SrMnSi2O6 (C2/c)

The starting structure is that of CaMnGe2O6 (C2/c), with Ca replaced by Sr, and Ge replaced by Si.

VASP relaxed the atoms and the lattice in PBE+U, with PBE PAW potentials (O, Si, Mn_pv, Sr_sv), a 520 eV cutoff, Gaussian smearing of 0.05 eV, U = 3.9 eV on Mn d and 3×3×5 k-points along the computed cell's own vectors. r2SCAN was run once at that geometry, with no U, from the same starting spins. The spins are collinear and spin–orbit coupling is left out, so no moment has an orbital part. An atom's moment is the part within a sphere round it, so the atoms' moments needn't add up to the cell's. In a test, such moments on V to Ni lay typically 0.2 to 0.4 μB from measured ordered moments. In a test, a search of spin orders like the one below ended with antiparallel spins for three in four known antiferromagnets, and with parallel ones for seven in eight ferromagnets.

Computing times, on virtual CPUs of a shared server
Method | k-points | Work | Runs | Total CPU time
PBE+U (VASP) | 3×3×5 | 1 cell of 20 atoms, relaxed | 5 | 45 min
r2SCAN (VASP) | 3×3×5 | 1 cell of 20 atoms, fixed geometry | 1 | 18 min
A total includes any relaxation, mostly from another method's geometry, and further runs for band edges, spin states, other properties or references, whose cells and meshes can differ.

The PBE+U formation energy is against the pure elements, each relaxed by the same method but with no U on Mn. It includes the fitted corrections of Wang et al. (2021) that the Materials Project uses: −0.687 eV for each O and −1.668 eV for each Mn. In a test on known compounds, such values lay typically 0.05 eV per atom from measured enthalpies, and over 0.18 in one case of ten. It doesn't show whether the crystal is stable against other compounds.

Net spin moment of the 20-atom cell: PBE+U gives 0.00 μB, r2SCAN gives 0.00 μB
Formation energy: PBE+U gives −3.108 eV/atom
Volume: PBE+U gives 12.54 Å³ per atom

In PBE+U the state given has antiparallel spins that cancel, and a gap at the computed k-points. Its spins started with sizes of 5 μB on Mn. The crystal was first relaxed from a start with parallel spins, and one other pattern of signs was then tried at that geometry. That lay 6 meV per atom of Mn below the first state, so it was relaxed in its turn and is the one given. The first had parallel spins, with a net moment of 10.00 μB for this cell. So small a difference leaves the true order open. The relaxation kept the symmetry of the atoms and their starting spins. Any distortions of under 0.02 Å were then averaged out.

The crystal is monoclinic (C2/c). Its 20-atom cell in extended XYZ format, in Å:
20
Lattice="5.067 -4.7638 0.0215 5.067 4.7638 0.0215 -1.3194 0 5.1904" pbc="T T T"
O 6.631 -0.152 0.121
O 2.844 -0.152 2.517
O 2.184 0.152 5.113
O 5.971 0.152 2.716
O 5.586 -2.265 3.656
O 2.568 -2.265 4.173
O 3.228 2.265 1.578
O 6.246 2.265 1.061
O 8.468 0.815 1.866
O 1.006 0.815 0.772
O 0.346 -0.815 3.368
O 7.808 -0.815 4.461
Si 6.894 0.857 1.482
Si 2.58 0.857 1.156
Si 1.921 -0.857 3.752
Si 6.234 -0.857 4.077
Mn 4.077 -3.843 3.914
Mn 4.737 3.843 1.319
Sr 4.737 -1.844 1.319
Sr 4.077 1.844 3.914

Spin moments in μB, in the same order of atoms:
PBE+U: 0.00 0.00 0.00 0.00 0.02 0.02 −0.02 −0.02 0.00 0.00 0.00 0.00 0.00 0.00 0.00 0.00 4.64 −4.64 0.00 0.00
r2SCAN: 0.00 0.00 0.00 0.00 0.03 0.03 −0.03 −0.03 0.00 0.00 0.00 0.00 0.00 0.00 0.00 0.00 4.57 −4.57 0.00 0.00